Monoclinic Na4AlInI6 from first principles

This crystal was built from Na2GaI3 (Immm) by replacing Ga by Al, then replacing 50% of the Al by In in an ordered pattern.

Method
Our DFT code relaxed the cell in r2SCAN, with our DFT code's soft PAW datasets, plane waves to 500 eV, Gaussian smearing of 0.02 eV. That geometry also served for the hybrid HSE06 (our DFT code). A copy was also relaxed with PBEsol (our DFT code) and the machine-learned potential PET-OMat-S.

Computing times, on virtual CPUs of a shared AMD EPYC server
Method | k-points | One run
r2SCAN (our DFT code) | 4×3×4 | 82 s on 1 CPU
PBEsol (our DFT code) | 4×3×4 | 40 s on 1 CPU
r2SCAN+SOC (our DFT code) | 4×3×4 | 38 s on 4 CPUs
OFR2 (VASP) | 4×3×4 | not given
DD-r2SCANH (VASP) | 2×2×2 | not given
HSE06 (our DFT code) | 2×2×2 | 51 s on 1 CPU
PET-OMat-S | n/a | under 1 s on 1 CPU
One run is the wall time to compute the 12-atom cell from scratch, at fixed geometry with those k-points, plus any analysis of its bands, orbitals and charges, which differs between methods. One run of DD-r2SCANH (VASP) leaves out the run for its permittivity.

Spin-orbit coupling is left out of the properties listed below, though the crystal holds I. The formation energy's elemental references include the I2 molecule.

Properties
Property | r2SCAN | HSE06 | PBEsol | PET-OMat-S
Band gap (eV) | 2.30 | 2.68 | 1.79 | n/a
Formation energy (eV/atom) | −1.157 | n/a | −1.039 | −1.013
Volume per atom (Å³) | 36.06 | n/a | 34.47 | 36.99
Mean static permittivity | 18.2 | n/a | 14.9 | n/a
Bulk modulus (GPa) | n/a | n/a | 18 | 14
Harmonic-mean hole mass (m_e) | 0.50 | n/a | 0.45 | n/a
Long-wavelength refractive index | 2.14 | n/a | 2.30 | n/a

In r2SCAN the valence edge is mainly I p and Al s; the conduction edge is mainly In p and Al p.

Stability
At 0 K, r2SCAN finds no imaginary vibration at the zone centre.

Structure
The crystal is monoclinic, C2/m (No. 12), with a = 8.089 Å, b = 14.089 Å, c = 8.085 Å, β = 110.1°. Its sites are Na 4h (0, 0.1637, 1/2), 4g (0, 0.3335, 0); In 2a (0, 0, 0); Al 2d (0, 1/2, 1/2); I 4i (0.744, 0, 0.255), 8j (0.257, 0.1767, 0.254). Na has 6 I at 3.19 to 3.34 Å; Al has 6 I at 3.24 to 3.37 Å; In has 6 I at 3.39 to 3.44 Å.